Relaxed structures: Sr2ZrTiO6

One point defect at a time was put into Sr2ZrTiO6: Zr-on-Ti antisite; Ti-on-Zr antisite. The perfect cell has 40 atoms. Its lattice was held, and the atoms relaxed.

A neutral Zr-on-Ti antisite in Sr2ZrTiO6 (I4/m), 40-atom cell, relaxed in PBEsol (Quantum ESPRESSO):
{"group": "I4/m", "cell": {"a": 7.936, "c": 16.159}, "sites": [["O", "4e", 0, 0, 0.1263], ["O", "4e", 0, 0, 0.3794], ["O", "8g", 0, 0.5, 0.1288], ["O", "8h", 0.0538, 0.242, 0.5], ["O", "8h", 0.0644, 0.2505, 0], ["O", "16i", 0.0443, 0.7423, 0.2514], ["Sr", "16i", 0.2462, 0.247, 0.3732], ["Ti", "2b", 0, 0, 0.5], ["Ti", "4d", 0, 0.5, 0.25], ["Zr", "2a", 0, 0, 0], ["Zr", "4c", 0, 0.5, 0], ["Zr", "4e", 0, 0, 0.2515]]}

A neutral Ti-on-Zr antisite in Sr2ZrTiO6 (I4/m), 40-atom cell, relaxed in PBEsol (Quantum ESPRESSO):
{"group": "I4/m", "cell": {"a": 7.936, "c": 16.159}, "sites": [["O", "4e", 0, 0, 0.1294], ["O", "4e", 0, 0, 0.3779], ["O", "8g", 0, 0.5, 0.1211], ["O", "8h", 0.0318, 0.7506, 0.5], ["O", "8h", 0.0365, 0.742, 0], ["O", "16i", 0.0466, 0.242, 0.2523], ["Sr", "16i", 0.2432, 0.7557, 0.3774], ["Ti", "2b", 0, 0, 0.5], ["Ti", "4c", 0, 0.5, 0], ["Ti", "4e", 0, 0, 0.2488], ["Zr", "2a", 0, 0, 0], ["Zr", "4d", 0, 0.5, 0.25]]}
